Relaxed structures: InAl2P2As

Films of InAl2P2As with (100) faces were cut to different thicknesses. Each has the bulk's composition, and bare surfaces. Indices refer to the conventional cell of the ordered crystal (I-4m2). The in-plane lattice was held at the bulk's, and all atoms relaxed.

InAl2P2As (I-4m2), relaxed in HSE06:
{"group": "I-4m2", "cell": {"a": 4.015, "c": 17.069}, "sites": [["Al", "4e", 0, 0, 0.3331], ["As", "2d", 0, 0.5, 0.75], ["In", "2a", 0, 0, 0], ["P", "4f", 0, 0.5, 0.0907]]}

InAl2P2As (I-4m2), relaxed in r2SCAN+D4:
{"group": "I-4m2", "cell": {"a": 4.002, "c": 17.021}, "sites": [["Al", "4e", 0, 0, 0.3329], ["As", "2d", 0, 0.5, 0.75], ["In", "2a", 0, 0, 0], ["P", "4f", 0, 0.5, 0.091]]}

The (100) surface of InAl2P2As (I-4m2), 4.0 Å film, relaxed in HSE06:
12
Lattice="4.0146 0 0 0 17.0689 0 0 0 15.0039" pbc="T T F"
As 0 13.44 5.586
P 0 6.71 6.225
Al 0 11.335 6.705
In 2.007 8.06 6.772
Al 2.007 14.042 6.829
P 0 1.887 7.53
P 2.007 10.421 7.474
Al 0 5.508 8.175
In 0 16.594 8.232
Al 2.007 2.801 8.299
P 2.007 15.245 8.779
As 2.007 4.905 9.418

The (100) surface of InAl2P2As (I-4m2), 4.0 Å film, relaxed in PBEsol:
12
Lattice="4.0078 0 0 0 17.0158 0 0 0 15.0039" pbc="T T F"
As 0 13.336 5.689
P 0 6.773 6.186
In 2.004 8.073 6.866
Al 0 11.278 6.901
Al 2.004 13.964 6.932
P 0 1.877 7.27
P 2.004 10.385 7.734
Al 2.004 2.77 8.103
Al 0 5.456 8.072
In 0 16.581 8.138
P 2.004 15.281 8.818
As 2.004 4.828 9.315

The (100) surface of InAl2P2As (I-4m2), 4.0 Å film, relaxed in r2SCAN:
12
Lattice="4.0149 0 0 0 17.0767 0 0 0 15.0039" pbc="T T F"
As 0 13.446 5.605
P 0 6.711 6.215
Al 0 11.341 6.717
In 2.007 8.061 6.769
Al 2.007 14.055 6.835
P 0 1.885 7.527
P 2.007 10.423 7.477
Al 0 5.517 8.169
In 0 16.6 8.235
Al 2.007 2.803 8.287
P 2.007 15.25 8.789
As 2.007 4.908 9.399

The (100) surface of InAl2P2As (I-4m2), 4.0 Å film, relaxed in r2SCAN+D4:
12
Lattice="4.0022 0 0 0 17.0212 0 0 0 15.0039" pbc="T T F"
As 0 13.396 5.596
P 0 6.687 6.22
Al 0 11.306 6.733
In 2.001 8.039 6.784
Al 2.001 14.008 6.829
P 0 1.883 7.494
P 2.001 10.393 7.509
Al 0 5.497 8.175
In 0 16.549 8.22
Al 2.001 2.795 8.271
P 2.001 15.198 8.784
As 2.001 4.886 9.408

The (100) surface of InAl2P2As (I-4m2), 6.0 Å film, relaxed in HSE06:
18
Lattice="4.0146 0 0 0 17.0689 0 0 0 17.0079" pbc="T T F"
P 0 1.548 6.263
As 0 12.8 6.282
P 0 6.97 6.35
Al 2.007 2.636 6.836
In 2.007 8.349 6.831
Al 2.007 13.998 6.902
In 0 0.238 8.504
As 2.007 4.435 8.504
Al 0 5.902 8.504
P 2.007 10.285 8.504
Al 0 11.635 8.504
P 2.007 15.723 8.504
Al 2.007 13.998 10.105
Al 2.007 2.636 10.171
In 2.007 8.349 10.176
P 0 1.548 10.745
P 0 6.97 10.657
As 0 12.8 10.726

The (100) surface of InAl2P2As (I-4m2), 6.0 Å film, relaxed in PBEsol:
18
Lattice="4.0078 0 0 0 17.0158 0 0 0 17.0079" pbc="T T F"
P 0 1.526 6.25
P 0 6.94 6.338
As 0 12.751 6.269
Al 2.004 2.618 6.851
In 2.004 8.318 6.851
Al 2.004 13.95 6.916
In 0 0.258 8.504
As 2.004 4.433 8.504
Al 0 5.905 8.504
P 2.004 10.268 8.504
Al 0 11.62 8.504
P 2.004 15.691 8.504
Al 2.004 13.95 10.092
Al 2.004 2.618 10.157
In 2.004 8.318 10.157
P 0 6.94 10.67
As 0 12.751 10.739
P 0 1.526 10.757

The (100) surface of InAl2P2As (I-4m2), 6.0 Å film, relaxed in r2SCAN:
18
Lattice="4.0149 0 0 0 17.0767 0 0 0 17.0079" pbc="T T F"
P 0 1.552 6.258
As 0 12.814 6.285
P 0 6.964 6.351
Al 2.007 2.638 6.829
In 2.007 8.348 6.832
Al 2.007 14.01 6.895
In 0 0.243 8.504
As 2.007 4.429 8.504
Al 0 5.894 8.504
P 2.007 10.294 8.504
Al 0 11.642 8.504
P 2.007 15.73 8.504
Al 2.007 14.01 10.113
Al 2.007 2.638 10.179
In 2.007 8.348 10.176
P 0 1.552 10.749
P 0 6.964 10.657
As 0 12.814 10.723

The (100) surface of InAl2P2As (I-4m2), 6.0 Å film, relaxed in r2SCAN+D4:
18
Lattice="4.0022 0 0 0 17.0212 0 0 0 17.0079" pbc="T T F"
P 0 1.543 6.255
P 0 6.936 6.35
As 0 12.769 6.283
Al 2.001 2.631 6.827
In 2.001 8.323 6.831
Al 2.001 13.967 6.894
In 0 0.247 8.504
As 2.001 4.413 8.504
Al 0 5.877 8.504
P 2.001 10.261 8.504
Al 0 11.608 8.504
P 2.001 15.68 8.504
Al 2.001 13.967 10.114
Al 2.001 2.631 10.181
In 2.001 8.323 10.177
P 0 6.936 10.658
As 0 12.769 10.725
P 0 1.543 10.752

The (100) surface of InAl2P2As (I-4m2), 8.0 Å film, relaxed in HSE06:
24
Lattice="4.0146 0 0 0 17.0689 0 0 0 19.0118" pbc="T T F"
P 0 1.526 6.265
P 0 6.927 6.289
As 0 12.872 6.277
Al 2.007 2.574 6.921
In 2.007 8.247 6.919
Al 2.007 13.973 7.07
Al 0 11.538 8.345
In 0 0.162 8.419
Al 0 5.795 8.354
P 2.007 10.221 8.466
As 2.007 4.362 8.555
P 2.007 15.682 8.655
P 0 7.147 10.357
P 0 1.687 10.546
As 0 12.897 10.456
In 2.007 8.696 10.592
Al 2.007 3.004 10.667
Al 2.007 14.329 10.658
Al 0 5.438 11.942
Al 0 11.108 12.091
In 0 16.781 12.093
As 2.007 4.338 12.735
P 2.007 10.06 12.747
P 2.007 15.461 12.722

The (100) surface of InAl2P2As (I-4m2), 8.0 Å film, relaxed in PBEsol:
24
Lattice="4.0078 0 0 0 17.0158 0 0 0 19.0118" pbc="T T F"
As 0 12.839 6.25
P 0 1.515 6.266
P 0 6.88 6.286
In 2.004 8.195 6.946
Al 2.004 2.559 6.955
Al 2.004 13.928 7.083
Al 0 11.51 8.318
In 0 0.181 8.433
Al 0 5.781 8.369
P 2.004 10.196 8.452
As 2.004 4.353 8.586
P 2.004 15.651 8.658
P 0 7.143 10.354
As 0 12.86 10.425
P 0 1.688 10.559
In 2.004 8.689 10.579
Al 2.004 14.289 10.643
Al 2.004 3.002 10.694
Al 0 5.42 11.929
Al 0 11.067 12.057
In 0 16.703 12.066
P 2.004 10.023 12.746
P 2.004 15.388 12.726
As 2.004 4.331 12.762

The (100) surface of InAl2P2As (I-4m2), 8.0 Å film, relaxed in r2SCAN:
24
Lattice="4.0149 0 0 0 17.0767 0 0 0 19.0118" pbc="T T F"
P 0 1.525 6.269
P 0 6.917 6.291
As 0 12.89 6.278
Al 2.007 2.573 6.917
In 2.007 8.245 6.913
Al 2.007 13.994 7.052
Al 0 11.548 8.34
In 0 0.166 8.43
Al 0 5.788 8.358
P 2.007 10.231 8.452
As 2.007 4.358 8.553
P 2.007 15.686 8.654
P 0 7.148 10.358
As 0 12.896 10.459
P 0 1.693 10.56
In 2.007 8.704 10.582
Al 2.007 3.01 10.672
Al 2.007 14.327 10.654
Al 0 5.456 11.96
Al 0 11.112 12.094
In 0 16.783 12.098
As 2.007 4.352 12.734
P 2.007 10.063 12.743
P 2.007 15.455 12.721

The (100) surface of InAl2P2As (I-4m2), 8.0 Å film, relaxed in r2SCAN+D4:
24
Lattice="4.0022 0 0 0 17.0212 0 0 0 19.0118" pbc="T T F"
P 0 1.517 6.268
P 0 6.888 6.289
As 0 12.848 6.277
Al 2.001 2.566 6.919
In 2.001 8.217 6.916
Al 2.001 13.951 7.055
Al 0 11.513 8.339
In 0 0.169 8.431
Al 0 5.77 8.357
P 2.001 10.198 8.454
As 2.001 4.342 8.558
P 2.001 15.637 8.66
P 0 7.126 10.352
As 0 12.853 10.454
P 0 1.688 10.557
In 2.001 8.679 10.581
Al 2.001 3.002 10.673
Al 2.001 14.28 10.654
Al 0 5.44 11.956
Al 0 11.077 12.093
In 0 16.728 12.096
As 2.001 4.337 12.734
P 2.001 10.028 12.744
P 2.001 15.399 12.723
